Relaxed structures: TiTaRuCo

Biaxial strain was applied to TiTaRuCo in the (110) plane. Positive strain is tensile. The atoms and the rest of the lattice relaxed, so that the only stress is the imposed one.

TiTaRuCo (P4mm), +1% biaxial strain in the (110) plane, spin-polarized, relaxed in PBE (VASP):
{"group": "Cmm2", "cell": {"a": 4.316, "b": 4.4, "c": 6.239}, "sites": [["Co", "2b", 0, 0.5, 0.7576], ["Ru", "2b", 0, 0.5, 0.2429], ["Ta", "2a", 0, 0, 0.5063], ["Ti", "2a", 0, 0, 0.9931]]}

TiTaRuCo (P4mm), +2% biaxial strain in the (110) plane, spin-polarized, relaxed in PBE (VASP):
{"group": "Cmm2", "cell": {"a": 4.273, "b": 4.443, "c": 6.301}, "sites": [["Co", "2b", 0, 0.5, 0.7578], ["Ru", "2b", 0, 0.5, 0.2428], ["Ta", "2a", 0, 0, 0.5061], ["Ti", "2a", 0, 0, 0.9934]]}

TiTaRuCo (P4mm), +3% biaxial strain in the (110) plane, spin-polarized, relaxed in PBE (VASP):
{"group": "Cmm2", "cell": {"a": 4.23, "b": 4.487, "c": 6.363}, "sites": [["Co", "2b", 0, 0.5, 0.7579], ["Ru", "2b", 0, 0.5, 0.2425], ["Ta", "2a", 0, 0, 0.5059], ["Ti", "2a", 0, 0, 0.9937]]}

TiTaRuCo (P4mm), +3% biaxial strain in the (110) plane, other dimensions held, spin-polarized, relaxed in PBE (VASP):
{"group": "Cmm2", "cell": {"a": 4.356, "b": 4.487, "c": 6.363}, "sites": [["Co", "2b", 0, 0.5, 0.7548], ["Ru", "2b", 0, 0.5, 0.2457], ["Ta", "2a", 0, 0, 0.5053], ["Ti", "2a", 0, 0, 0.9942]]}
